Mo5Ni (P-6m2)

This crystal was built from Ru5Pt (P-6m2; itself made from Ru by substitution) by replacing Pt by Ni, then replacing Ru by Mo.

How was it computed?
Quantum ESPRESSO relaxed the cell in PBEsol, with GBRV 1.5 ultrasoft PBEsol pseudopotentials, cutoffs of 50 Ry for the orbitals and 400 Ry for the density, and Gaussian smearing of 0.1 eV. A copy was also relaxed with the machine-learned potential PET-OMat-S, TPSS (VASP) and PBE (VASP).

Computing times, on virtual CPUs of a shared server
Method | k-points | One run
PBEsol (Quantum ESPRESSO) | 16×16×3 | 8.8 min on 8 CPUs
PBE (VASP) | 16×16×3 | not given
TPSS (VASP) | 16×16×3 | not given
PET-OMat-S | n/a | under 1 s on 1 CPU
One run is the wall time to compute the 6-atom cell from scratch, at fixed geometry with those k-points, plus any analysis of its bands, orbitals and charges, which differs between methods.

A machine-learned potential finds that this structure, once disturbed, distorts and gains at least 308 meV per atom. The density of states is a broadened average over interpolated bands, and can be 20% or more from the value at the Fermi level itself. The properties listed below are for a state with no moment on Ni.

Where are the atoms?
The crystal is hexagonal, P-6m2 (No. 187), with a = 2.706 Å, c = 13.933 Å. Its sites are Mo 2i (2/3, 1/3, 0.3253), 2g (0, 0, 0.1499), 1b (0, 0, 1/2); Ni 1e (2/3, 1/3, 0).

What does the calculation predict?
Property | PBEsol | PET-OMat-S | TPSS | PBE
Formation energy (eV/atom) | 0.344 | 0.341 | 0.362 | 0.333
Volume per atom (Å³) | 14.72 | 15.23 | 15.06 | 15.23
Density of states at E_F (states/eV per atom) | 1.10 | n/a | 1.13 | 1.16

It has no band gap in PBEsol, and the states at the Fermi level are mainly Mo d.

What is known of its stability?
At 0 K, PET-OMat-S finds it unstable, with imaginary vibration at the zone centre (down to 52i cm⁻¹). In PBEsol it is unstable against its elements.